Relaxed structures: Mg5Sc6Al

One point defect at a time was put into Mg5Sc6Al: Sc vacancy (next to 2 Al, 6 Mg and 6 Sc); Sc vacancy (next to 1 Al, 7 Mg and 6 Sc); H interstitial. The perfect cell has 36 atoms. Its lattice was held, and the atoms relaxed.

Mg5Sc6Al (Cmmm), relaxed in r2SCAN:
{"group": "Cmmm", "cell": {"a": 5.022, "b": 15.097, "c": 7.111}, "sites": [["Al", "2c", 0, 0.5, 0.5], ["Mg", "2b", 0, 0.5, 0], ["Mg", "4i", 0, 0.1681, 0], ["Mg", "4j", 0, 0.1706, 0.5], ["Sc", "4k", 0, 0, 0.2598], ["Sc", "8n", 0, 0.3382, 0.2564]]}

Mg5Sc6Al (Cmmm), relaxed in PBEsol:
{"group": "Cmmm", "cell": {"a": 4.969, "b": 14.934, "c": 7.066}, "sites": [["Al", "2c", 0, 0.5, 0.5], ["Mg", "2b", 0, 0.5, 0], ["Mg", "4i", 0, 0.1682, 0], ["Mg", "4j", 0, 0.1704, 0.5], ["Sc", "4k", 0, 0, 0.2608], ["Sc", "8n", 0, 0.3384, 0.2573]]}

A neutral Sc vacancy (next to 2 Al, 6 Mg and 6 Sc) in Mg5Sc6Al (Cmmm), 36-atom cell, relaxed in r2SCAN:
35
Lattice="-5.0219 0 7.111 7.5328 -7.5483 0 7.5328 7.5483 0" pbc="T T T"
Mg 7.539 -5.092 0.036
Mg 7.537 0 0.02
Mg 7.539 5.092 0.036
Mg 2.298 0 0.139
Mg 12.772 0 0.133
Sc 4.94 -5.031 1.823
Sc 2.59 -2.486 1.835
Sc 7.522 -2.483 1.824
Sc 4.978 0 1.846
Sc 10.102 0 1.787
Sc 2.59 2.486 1.835
Sc 7.522 2.483 1.824
Sc 4.94 5.031 1.823
Mg 2.485 -4.968 3.547
Mg -0.007 -2.406 3.462
Al -2.44 0 3.454
Al 7.532 0 3.492
Mg -0.007 2.406 3.462
Mg 2.485 4.968 3.547
Mg 5.039 -2.559 3.604
Al 2.482 0 3.565
Mg 5.039 2.559 3.604
Sc 10.034 0 5.121
Sc 5.024 -5.157 5.271
Sc 7.545 -2.456 5.298
Sc 2.487 -2.446 5.276
Sc 5.128 0 5.334
Sc 2.487 2.446 5.276
Sc 7.545 2.456 5.298
Sc 5.024 5.157 5.271
Sc -0.068 0 5.364
Mg 4.997 -2.573 7.083
Mg 0.009 -2.538 7.106
Mg 0.009 2.538 7.106
Mg 4.997 2.573 7.083

A neutral Sc vacancy (next to 2 Al, 6 Mg and 6 Sc) in Mg5Sc6Al (Cmmm), 36-atom cell, relaxed in PBEsol:
35
Lattice="-4.9689 0 7.0657 7.4534 -7.467 0 7.4534 7.467 0" pbc="T T T"
Mg 7.46 -5.038 0.038
Mg 4.981 -2.514 0.001
Mg 7.459 0 0.019
Mg 4.981 2.514 0.001
Mg 7.46 5.038 0.038
Mg 12.64 0 0.124
Mg 2.253 0 0.162
Sc 4.883 -4.976 1.812
Sc 2.57 -2.468 1.828
Sc 7.443 -2.455 1.824
Sc 4.926 0 1.845
Sc 9.994 0 1.78
Sc 2.57 2.468 1.828
Sc 7.443 2.455 1.824
Sc 4.883 4.976 1.812
Mg -0.005 -2.332 3.419
Al -2.398 0 3.424
Mg -0.005 2.332 3.419
Mg 2.463 -4.921 3.525
Al 2.439 0 3.541
Al 7.456 0 3.477
Mg 2.463 4.921 3.525
Mg 4.983 -2.529 3.584
Mg 4.983 2.529 3.584
Sc 9.94 0 5.078
Sc 4.977 -5.107 5.233
Sc 2.456 -2.424 5.24
Sc 7.466 -2.441 5.249
Sc 2.456 2.424 5.24
Sc 7.466 2.441 5.249
Sc 4.977 5.107 5.233
Sc 5.075 0 5.293
Sc -0.083 0 5.356
Mg 4.943 -2.543 7.033
Mg 4.943 2.543 7.033

A neutral Sc vacancy (next to 1 Al, 7 Mg and 6 Sc) in Mg5Sc6Al (Cmmm), 36-atom cell, relaxed in r2SCAN:
35
Lattice="-5.0219 0 7.111 7.5328 -7.5483 0 7.5328 7.5483 0" pbc="T T T"
Mg 7.535 -5.015 0.012
Mg 10.029 -2.554 0.034
Mg 7.525 0.011 0.016
Mg 7.672 5.022 0.014
Mg 4.871 -2.536 0.135
Mg 2.508 -0.2 0.137
Mg 10.051 2.649 0.055
Sc 5.102 -5.159 1.826
Sc 10.039 0.027 1.832
Sc 2.493 2.394 1.823
Sc 7.457 2.377 1.839
Sc 5.089 5.109 1.774
Sc 7.473 -2.442 1.862
Sc 5.072 0.041 1.884
Sc -0.06 0.074 1.863
Mg 0.272 -2.54 3.344
Mg 2.521 -4.861 3.468
Mg 4.827 -2.564 3.506
Al 2.496 -0.079 3.542
Al 12.532 0.004 3.512
Mg 4.983 2.574 3.542
Mg 2.523 4.974 3.525
Mg 7.545 -4.973 3.603
Al 7.554 0.002 3.603
Sc 5.145 5.117 5.088
Sc 5.004 -5.164 5.302
Sc 7.504 -2.45 5.287
Sc -0.026 -0.05 5.262
Sc 5.007 0.013 5.274
Sc 10.076 0.019 5.256
Sc 2.509 2.454 5.316
Sc 7.545 2.521 5.252
Sc 2.441 -2.447 5.443
Mg 7.535 0.023 7.059
Mg -0.017 2.518 7.098

A neutral Sc vacancy (next to 1 Al, 7 Mg and 6 Sc) in Mg5Sc6Al (Cmmm), 36-atom cell, relaxed in PBEsol:
35
Lattice="-4.9689 0 7.0657 7.4534 -7.467 0 7.4534 7.467 0" pbc="T T T"
Mg 7.454 -4.958 0.011
Mg 9.923 -2.527 0.035
Mg 7.446 0.012 0.021
Mg 7.587 4.965 0.005
Mg 4.813 -2.509 0.143
Mg 2.482 -0.211 0.145
Mg 9.942 2.625 0.053
Sc 5.048 -5.107 1.816
Sc 9.934 0.026 1.826
Sc 7.381 2.347 1.832
Sc 2.464 2.365 1.817
Sc 5.035 5.059 1.771
Sc 7.395 -2.413 1.859
Sc 5.023 0.044 1.88
Sc -0.064 0.082 1.853
Mg 0.29 -2.503 3.306
Mg 2.498 -4.811 3.448
Mg 4.761 -2.529 3.484
Al 2.471 -0.091 3.513
Al 12.401 0.006 3.49
Mg 4.932 2.543 3.518
Mg 2.497 4.925 3.51
Mg 7.461 -4.923 3.583
Al 7.474 0.003 3.583
Sc 5.105 5.063 5.044
Sc 7.419 -2.421 5.247
Sc -0.027 -0.053 5.22
Sc 4.953 0.016 5.24
Sc 9.973 0.028 5.212
Sc 7.465 2.498 5.212
Sc 4.953 -5.119 5.274
Sc 2.482 2.413 5.269
Sc 2.406 -2.417 5.418
Mg 7.457 0.023 7.01
Mg -0.013 2.495 7.053

A neutral H interstitial in Mg5Sc6Al (Cmmm), 36-atom cell, relaxed in r2SCAN:
37
Lattice="-5.0219 0 7.111 7.5328 -7.5483 0 7.5328 7.5483 0" pbc="T T T"
Mg 7.548 -5.041 0.011
Mg 9.997 -2.569 0.006
Mg 2.486 -0.014 0.006
Mg 5.013 2.516 0
Sc 4.985 -5.147 1.767
Sc 2.465 -2.461 1.825
Sc 7.488 -2.465 1.832
Sc 2.518 2.417 1.838
Sc 7.525 2.399 1.832
Sc 4.968 5.081 1.838
Sc 9.954 -0.081 1.906
Sc -0.024 -0.042 1.85
Sc 4.995 -0.017 1.851
Mg 2.504 -5.01 3.548
Mg 7.506 -5.005 3.533
Mg 4.972 -2.634 3.529
Al 2.463 -0.037 3.543
Al 12.516 -0.002 3.541
Al 7.477 -0.015 3.583
Mg 5.028 2.545 3.586
Mg 2.461 4.918 3.579
Mg 7.491 4.928 3.559
Sc 4.933 -0.087 5.21
Sc 5.017 -5.127 5.285
Sc 2.469 -2.483 5.285
Sc 7.475 -2.47 5.278
Sc -0.035 -0.019 5.253
Sc 10.026 -0.033 5.265
Sc 2.492 2.39 5.277
Sc 7.518 2.406 5.336
Sc 4.978 5.108 5.275
Mg -0.041 -2.538 7.11
Mg 7.534 -0.088 7.109
Mg 2.474 -0.039 7.109
H 6.81 1.782 7.102
Mg 4.946 2.553 7.099
Mg 2.462 4.966 7.107

A neutral H interstitial in Mg5Sc6Al (Cmmm), 36-atom cell, relaxed in PBEsol:
37
Lattice="-4.9689 0 7.0657 7.4534 -7.467 0 7.4534 7.467 0" pbc="T T T"
Mg 7.464 -4.987 0.011
Mg 9.898 -2.544 0.007
Mg 2.463 -0.013 0.005
Mg 4.956 2.487 0.001
Sc 4.929 -5.096 1.758
Sc 2.436 -2.427 1.822
Sc 7.412 -2.433 1.823
Sc -0.018 -0.044 1.849
Sc 4.943 -0.015 1.849
Sc 2.491 2.387 1.833
Sc 7.437 2.371 1.83
Sc 4.917 5.022 1.837
Sc 9.856 -0.075 1.893
Mg 2.473 -4.956 3.525
Mg 7.423 -4.955 3.506
Mg 4.921 -2.601 3.505
Al 2.442 -0.034 3.525
Al 12.389 -0.004 3.515
Mg 7.413 4.878 3.542
Al 7.404 -0.018 3.559
Mg 4.969 2.514 3.568
Mg 2.435 4.871 3.553
Sc 4.964 -5.076 5.242
Sc 2.447 -2.449 5.248
Sc 7.396 -2.448 5.235
Sc 4.888 -0.083 5.179
Sc -0.032 -0.017 5.212
Sc 9.926 -0.032 5.218
Sc 2.456 2.364 5.235
Sc 4.923 5.061 5.234
Sc 7.437 2.373 5.299
Mg -0.042 -2.516 7.064
Mg 7.471 -0.105 7.064
Mg 2.449 -0.033 7.064
H 6.73 1.757 7.056
Mg 4.876 2.541 7.054
Mg 2.435 4.915 7.061
